Relaxed structures: CoPt4Ni

A uniaxial stress strained CoPt4Ni along [100]. Positive strain is tensile. The atoms and the rest of the lattice relaxed, so that the only stress is the imposed one.

CoPt4Ni (P4/mmm), spin-polarized, relaxed in PBEsol:
{"group": "P4/mmm", "cell": {"a": 2.7, "c": 11.216}, "sites": [["Co", "1a", 0, 0, 0], ["Ni", "1d", 0.5, 0.5, 0.5], ["Pt", "2g", 0, 0, 0.3435], ["Pt", "2h", 0.5, 0.5, 0.1581]]}

CoPt4Ni (P4/mmm), spin-polarized, relaxed in r2SCAN:
{"group": "P4/mmm", "cell": {"a": 2.718, "c": 11.32}, "sites": [["Co", "1a", 0, 0, 0], ["Ni", "1d", 0.5, 0.5, 0.5], ["Pt", "2g", 0, 0, 0.3451], ["Pt", "2h", 0.5, 0.5, 0.1588]]}

CoPt4Ni (P4/mmm), spin-polarized, relaxed in HSE06:
{"group": "P4/mmm", "cell": {"a": 2.735, "c": 11.447}, "sites": [["Co", "1a", 0, 0, 0], ["Ni", "1d", 0.5, 0.5, 0.5], ["Pt", "2g", 0, 0, 0.3428], ["Pt", "2h", 0.5, 0.5, 0.162]]}

CoPt4Ni (P4/mmm), spin-polarized, relaxed in HISS:
{"group": "P4/mmm", "cell": {"a": 2.731, "c": 11.456}, "sites": [["Co", "1a", 0, 0, 0], ["Ni", "1d", 0.5, 0.5, 0.5], ["Pt", "2g", 0, 0, 0.3422], ["Pt", "2h", 0.5, 0.5, 0.1623]]}

CoPt4Ni (P4/mmm), +0.75% uniaxial strain along [100], spin-polarized, relaxed in PBEsol:
{"group": "Pmmm", "cell": {"a": 2.699, "b": 2.72, "c": 11.169}, "sites": [["Co", "1a", 0, 0, 0], ["Ni", "1h", 0.5, 0.5, 0.5], ["Pt", "2q", 0, 0, 0.3436], ["Pt", "2t", 0.5, 0.5, 0.1581]]}

CoPt4Ni (P4/mmm), +0.75% uniaxial strain along [100], spin-polarized, relaxed in r2SCAN:
{"group": "Pmmm", "cell": {"a": 2.716, "b": 2.738, "c": 11.274}, "sites": [["Co", "1a", 0, 0, 0], ["Ni", "1h", 0.5, 0.5, 0.5], ["Pt", "2q", 0, 0, 0.3452], ["Pt", "2t", 0.5, 0.5, 0.1588]]}

CoPt4Ni (P4/mmm), +0.75% uniaxial strain along [100], spin-polarized, relaxed in HSE06:
{"group": "Pmmm", "cell": {"a": 2.735, "b": 2.755, "c": 11.4}, "sites": [["Co", "1a", 0, 0, 0], ["Ni", "1h", 0.5, 0.5, 0.5], ["Pt", "2q", 0, 0, 0.3429], ["Pt", "2t", 0.5, 0.5, 0.162]]}

CoPt4Ni (P4/mmm), +0.75% uniaxial strain along [100], spin-polarized, relaxed in HISS:
{"group": "Pmmm", "cell": {"a": 2.731, "b": 2.752, "c": 11.411}, "sites": [["Co", "1a", 0, 0, 0], ["Ni", "1h", 0.5, 0.5, 0.5], ["Pt", "2q", 0, 0, 0.3423], ["Pt", "2t", 0.5, 0.5, 0.1623]]}

CoPt4Ni (P4/mmm), +1.5% uniaxial strain along [100], spin-polarized, relaxed in PBEsol:
{"group": "Pmmm", "cell": {"a": 2.698, "b": 2.741, "c": 11.12}, "sites": [["Co", "1a", 0, 0, 0], ["Ni", "1h", 0.5, 0.5, 0.5], ["Pt", "2q", 0, 0, 0.3438], ["Pt", "2t", 0.5, 0.5, 0.1581]]}

CoPt4Ni (P4/mmm), +1.5% uniaxial strain along [100], spin-polarized, relaxed in r2SCAN:
{"group": "Pmmm", "cell": {"a": 2.715, "b": 2.758, "c": 11.226}, "sites": [["Co", "1a", 0, 0, 0], ["Ni", "1h", 0.5, 0.5, 0.5], ["Pt", "2q", 0, 0, 0.3454], ["Pt", "2t", 0.5, 0.5, 0.1588]]}

CoPt4Ni (P4/mmm), +1.5% uniaxial strain along [100], spin-polarized, relaxed in HSE06:
{"group": "Pmmm", "cell": {"a": 2.734, "b": 2.776, "c": 11.352}, "sites": [["Co", "1a", 0, 0, 0], ["Ni", "1h", 0.5, 0.5, 0.5], ["Pt", "2q", 0, 0, 0.343], ["Pt", "2t", 0.5, 0.5, 0.1619]]}

CoPt4Ni (P4/mmm), +1.5% uniaxial strain along [100], spin-polarized, relaxed in HISS:
{"group": "Pmmm", "cell": {"a": 2.731, "b": 2.772, "c": 11.367}, "sites": [["Co", "1a", 0, 0, 0], ["Ni", "1h", 0.5, 0.5, 0.5], ["Pt", "2q", 0, 0, 0.3424], ["Pt", "2t", 0.5, 0.5, 0.1623]]}

CoPt4Ni (P4/mmm), +2.25% uniaxial strain along [100], spin-polarized, relaxed in PBEsol:
{"group": "Pmmm", "cell": {"a": 2.697, "b": 2.761, "c": 11.069}, "sites": [["Co", "1a", 0, 0, 0], ["Ni", "1h", 0.5, 0.5, 0.5], ["Pt", "2q", 0, 0, 0.344], ["Pt", "2t", 0.5, 0.5, 0.1581]]}

CoPt4Ni (P4/mmm), +2.25% uniaxial strain along [100], spin-polarized, relaxed in r2SCAN:
{"group": "Pmmm", "cell": {"a": 2.715, "b": 2.779, "c": 11.176}, "sites": [["Co", "1a", 0, 0, 0], ["Ni", "1h", 0.5, 0.5, 0.5], ["Pt", "2q", 0, 0, 0.3455], ["Pt", "2t", 0.5, 0.5, 0.1588]]}

CoPt4Ni (P4/mmm), +2.25% uniaxial strain along [100], spin-polarized, relaxed in HSE06:
{"group": "Pmmm", "cell": {"a": 2.734, "b": 2.796, "c": 11.305}, "sites": [["Co", "1a", 0, 0, 0], ["Ni", "1h", 0.5, 0.5, 0.5], ["Pt", "2q", 0, 0, 0.3432], ["Pt", "2t", 0.5, 0.5, 0.1619]]}

CoPt4Ni (P4/mmm), +2.25% uniaxial strain along [100], spin-polarized, relaxed in HISS:
{"group": "Pmmm", "cell": {"a": 2.73, "b": 2.793, "c": 11.323}, "sites": [["Co", "1a", 0, 0, 0], ["Ni", "1h", 0.5, 0.5, 0.5], ["Pt", "2q", 0, 0, 0.3425], ["Pt", "2t", 0.5, 0.5, 0.1622]]}

CoPt4Ni (P4/mmm), +2.25% uniaxial strain along [100], other dimensions held, spin-polarized, relaxed in PBEsol:
{"group": "Pmmm", "cell": {"a": 2.7, "b": 2.761, "c": 11.216}, "sites": [["Co", "1a", 0, 0, 0], ["Ni", "1h", 0.5, 0.5, 0.5], ["Pt", "2q", 0, 0, 0.3437], ["Pt", "2t", 0.5, 0.5, 0.1581]]}

CoPt4Ni (P4/mmm), +2.25% uniaxial strain along [100], other dimensions held, spin-polarized, relaxed in r2SCAN:
{"group": "Pmmm", "cell": {"a": 2.718, "b": 2.779, "c": 11.32}, "sites": [["Co", "1a", 0, 0, 0], ["Ni", "1h", 0.5, 0.5, 0.5], ["Pt", "2q", 0, 0, 0.3454], ["Pt", "2t", 0.5, 0.5, 0.1588]]}

CoPt4Ni (P4/mmm), +2.25% uniaxial strain along [100], other dimensions held, spin-polarized, relaxed in HSE06:
{"group": "Pmmm", "cell": {"a": 2.735, "b": 2.796, "c": 11.447}, "sites": [["Co", "1a", 0, 0, 0], ["Ni", "1h", 0.5, 0.5, 0.5], ["Pt", "2q", 0, 0, 0.3428], ["Pt", "2t", 0.5, 0.5, 0.1621]]}

CoPt4Ni (P4/mmm), +2.25% uniaxial strain along [100], other dimensions held, spin-polarized, relaxed in HISS:
{"group": "Pmmm", "cell": {"a": 2.731, "b": 2.793, "c": 11.456}, "sites": [["Co", "1a", 0, 0, 0], ["Ni", "1h", 0.5, 0.5, 0.5], ["Pt", "2q", 0, 0, 0.3422], ["Pt", "2t", 0.5, 0.5, 0.1624]]}
